Relaxed structures: ZrRhGa

Films of ZrRhGa with (10-10) faces were cut to different thicknesses. Each has the bulk's composition, and bare surfaces. The in-plane lattice was held at the bulk's, and all atoms relaxed.

ZrRhGa (P-62m), relaxed in r2SCAN:
{"group": "P-62m", "cell": {"a": 7.255, "c": 3.33}, "sites": [["Ga", "3g", 0, 0.2717, 0.5], ["Rh", "1a", 0, 0, 0], ["Rh", "2d", "1/3", "2/3", 0.5], ["Zr", "3f", 0, 0.6059, 0]]}

ZrRhGa (P-62m), relaxed in PBEsol:
{"group": "P-62m", "cell": {"a": 7.216, "c": 3.296}, "sites": [["Ga", "3g", 0, 0.2729, 0.5], ["Rh", "1a", 0, 0, 0], ["Rh", "2d", "1/3", "2/3", 0.5], ["Zr", "3f", 0, 0.6068, 0]]}

The (10-10) surface of ZrRhGa (P-62m), 6.2 Å film, relaxed in r2SCAN:
9
Lattice="7.2552 0 0 0 3.3304 0 0 0 17.9149" pbc="T T F"
Zr 5.094 0 6.688
Rh 7.19 1.665 6.968
Ga 2.594 1.665 7.114
Zr 0.8 0 8.957
Rh 3.716 0 8.957
Ga 5.633 1.665 8.957
Ga 2.594 1.665 10.801
Rh 7.19 1.665 10.947
Zr 5.094 0 11.226

The (10-10) surface of ZrRhGa (P-62m), 6.2 Å film, relaxed in PBEsol:
9
Lattice="7.2159 0 0 0 3.2963 0 0 0 17.9149" pbc="T T F"
Zr 5.078 0 6.699
Rh 7.162 1.648 6.98
Ga 2.578 1.648 7.092
Zr 0.79 0 8.957
Rh 3.669 0 8.957
Ga 5.593 1.648 8.957
Ga 2.578 1.648 10.823
Rh 7.162 1.648 10.935
Zr 5.078 0 11.216

The (10-10) surface of ZrRhGa (P-62m), 12.5 Å film, relaxed in r2SCAN:
18
Lattice="7.2552 0 0 0 3.3304 0 0 0 24.1641" pbc="T T F"
Zr 5.063 0 6.739
Rh 7.174 1.665 6.943
Ga 2.571 1.665 6.987
Zr 0.786 0 8.892
Rh 3.649 0 8.932
Ga 5.604 1.665 9.039
Ga 2.68 1.665 10.636
Rh 0.033 1.665 11.009
Zr 5.087 0 11.473
Zr 1.46 0 12.691
Rh 3.661 1.665 13.155
Ga 6.308 1.665 13.528
Ga 1.976 1.665 15.125
Rh 0.022 0 15.232
Zr 4.414 0 15.272
Rh 3.546 1.665 17.221
Ga 6.198 1.665 17.177
Zr 1.436 0 17.425

The (10-10) surface of ZrRhGa (P-62m), 12.5 Å film, relaxed in PBEsol:
18
Lattice="7.2159 0 0 0 3.2963 0 0 0 24.1641" pbc="T T F"
Zr 5.055 0 6.762
Ga 2.555 1.648 7.013
Rh 7.145 1.648 6.972
Zr 0.781 0 8.918
Rh 3.625 0 8.942
Ga 5.578 1.648 9.052
Ga 2.655 1.648 10.65
Rh 0.031 1.648 11.021
Zr 5.047 0 11.464
Zr 1.439 0 12.7
Rh 3.639 1.648 13.144
Ga 6.263 1.648 13.514
Ga 1.97 1.648 15.112
Rh 0.017 0 15.222
Zr 4.389 0 15.246
Rh 3.537 1.648 17.192
Ga 6.163 1.648 17.151
Zr 1.447 0 17.402

The (10-10) surface of ZrRhGa (P-62m), 18.7 Å film, relaxed in r2SCAN:
27
Lattice="7.2552 0 0 0 3.3304 0 0 0 30.4132" pbc="T T F"
Zr 5.059 0 6.718
Rh 7.167 1.665 6.924
Ga 2.56 1.665 6.963
Zr 0.777 0 8.885
Rh 3.644 0 8.913
Ga 5.602 1.665 9.016
Ga 2.652 1.665 10.619
Rh 0.021 1.665 10.996
Zr 5.062 0 11.435
Zr 1.456 0 12.718
Rh 3.648 1.665 13.115
Ga 6.306 1.665 13.496
Rh 0.011 0 15.207
Zr 4.417 0 15.207
Ga 1.981 1.665 15.207
Ga 6.306 1.665 16.917
Rh 3.648 1.665 17.298
Zr 1.456 0 17.696
Zr 5.062 0 18.978
Rh 0.021 1.665 19.417
Ga 2.652 1.665 19.794
Ga 5.602 1.665 21.397
Zr 0.777 0 21.528
Rh 3.644 0 21.5
Ga 2.56 1.665 23.45
Rh 7.167 1.665 23.49
Zr 5.059 0 23.695

The (10-10) surface of ZrRhGa (P-62m), 18.7 Å film, relaxed in PBEsol:
27
Lattice="7.2159 0 0 0 3.2963 0 0 0 30.4132" pbc="T T F"
Zr 5.054 0 6.759
Ga 2.546 1.648 7.006
Rh 7.143 1.648 6.971
Zr 0.773 0 8.927
Rh 3.621 0 8.939
Ga 5.576 1.648 9.048
Ga 2.633 1.648 10.648
Rh 0.021 1.648 11.024
Zr 5.025 0 11.449
Zr 1.439 0 12.74
Rh 3.625 1.648 13.125
Ga 6.26 1.648 13.498
Rh 0.007 0 15.207
Zr 4.394 0 15.207
Ga 1.975 1.648 15.207
Ga 6.26 1.648 16.916
Rh 3.625 1.648 17.288
Zr 1.439 0 17.673
Zr 5.025 0 18.965
Rh 0.021 1.648 19.389
Ga 2.633 1.648 19.765
Ga 5.576 1.648 21.365
Zr 0.773 0 21.487
Rh 3.621 0 21.474
Ga 2.546 1.648 23.407
Rh 7.143 1.648 23.443
Zr 5.054 0 23.654
